Trigonal TiCrSe2 from first principles

TiCrSe2 was modelled from TiSe (P63/mmc) by replacing 50% of the Ti by Cr in an ordered pattern.

Method
The geometry is from PBEsol (our DFT code, 420 eV cutoff) under symmetry constraints.

Computing times, on virtual CPUs of a shared AMD EPYC server
Method | k-points | One run
PBEsol (our DFT code) | 7×7×5 | 76 s on 1 CPU
r2SCAN (our DFT code) | 7×7×5 | 47 s on 2 CPUs
TM (VASP) | 7×7×5 | not given
HSE06 (VASP) | 4×4×3 | not given
PBEsol+DMFT (w2dynamics) | 6×6×6 | not given
One run is the wall time to compute the 12-atom cell from scratch, at fixed geometry with those k-points, plus any analysis of its bands, orbitals and charges, which differs between methods. DMFT's k-points and times are for primitive cells, which can have fewer atoms, and one run covers its bands and all the iterations of its loop.

Bulk TiCrSe2 was computed with parallel spins. At its relaxed geometry under PBEsol, the lower of two antiparallel starts ends about 25 meV per magnetic atom higher, and no other order was tried.

Structure
{"space_group": "P-31m (No. 162)", "abc_angstrom": [6.021, 6.021, 6.409], "angles": [90, 90, 120], "sites": [["Cr", "1a", 0, 0, 0], ["Ti", "2c", 0.3333, 0.6667, 0], ["Ti", "1b", 0, 0, 0.5], ["Cr", "2d", 0.3333, 0.6667, 0.5], ["Se", "6k", 0, 0.335, 0.2529]]}

Stability
At 0 K, PBEsol finds no imaginary vibration at the zone centre, though r2SCAN in our DFT code finds it unstable, with imaginary vibration at the zone centre (down to 30i cm⁻¹).

Properties
Property | PBEsol

The hybrid HSE06 in our DFT code has no result, as its electronic state failed the program's own checks. The hybrid HISS in our DFT code has no result, as its electronic state failed the program's own checks. Dynamical mean-field theory (PBEsol+DMFT in w2dynamics; U = 4.5 eV and J = 0.7 eV on Cr d; U = 3.7 eV and J = 0.57 eV on Ti d; a static U of 3 eV on Se p) describes the paramagnet at 600 K. Such results depend on U and J, and some true Mott insulators stay metals. The paramagnet is a bad metal, in which d electrons of Cr scatter too strongly to form quasiparticles, so it has no mass enhancement. It has unscreened d moments of up to 3.8 μB.